Monoclinic Pb4Be2S3Se3 from first principles

This crystal was built from Pb4Cd2S3Se3 (C2/m; itself made from Pb2SSe by substitution) by replacing Cd by Be.

How was it computed?
Our DFT code relaxed the cell in r2SCAN, with our DFT code's soft PAW datasets, plane waves to 500 eV, Gaussian smearing of 0.1 eV. A copy was also relaxed with the hybrid HSE06 (our DFT code) and PBEsol (our DFT code).

Computing times, on virtual CPUs of a shared AMD EPYC server
Method | k-points | One run
r2SCAN (our DFT code) | 6×6×5 | 3 min on 1 CPU
PBEsol (our DFT code) | 6×6×5 | 1.9 min on 1 CPU
r2SCAN-L (VASP) | 6×6×5 | not given
LAK (VASP) | 6×6×5 | not given
HSE06 (our DFT code) | 6×6×5 | 63 s on 12 CPUs
One run is the wall time to compute the 12-atom cell from scratch, at fixed geometry with those k-points, plus any analysis of its bands, orbitals and charges, which differs between methods.

An atom moved by 1.6 Å as the cell relaxed, so its bonds may not be those that it was built with. The cell's proportions changed by 23% as it relaxed. A machine-learned potential finds that this structure, once disturbed, distorts and gains at least 21 meV per atom. Spin-orbit coupling is left out of the properties listed below, though the crystal holds Pb. The formation energy's elemental references include the S8 molecule.

What does the calculation predict?
Method | Band gap (eV) | Formation energy (eV/atom) | Volume per atom (Å³) | Harmonic-mean electron mass (m_e)
r2SCAN | 0.79 | −0.616 | 27.43 | 0.259
HSE06 | 1.14 | −0.547 | 28.12 | 0.252
PBEsol | 0.24 | −0.462 | 25.82 | n/a

In r2SCAN the gap is indirect; the valence edge is mainly Se p and S p; the conduction edge is mainly Pb p.

What is known of its stability?
At 0 K, r2SCAN finds a vibration that is very soft or unstable.

Where are the atoms?
The crystal is monoclinic (C2/m). Its primitive cell in extended XYZ format, in Å:
12
Lattice="-6.426 -1.267 3.0593 6.426 -1.267 3.0593 0 8.2088 0.3949" pbc="T T T"
S 1.625 2.837 3.257
S 0 4.104 0.197
S -1.625 2.837 3.257
Se -4.282 -1.267 3.059
Se 0 -1.267 3.059
Se 4.282 -1.267 3.059
Be 0 2.551 4.448
Be 0 3.124 2.065
Pb 2.135 5.768 1.891
Pb 2.135 -0.093 4.622
Pb -2.135 5.768 1.891
Pb -2.135 -0.093 4.622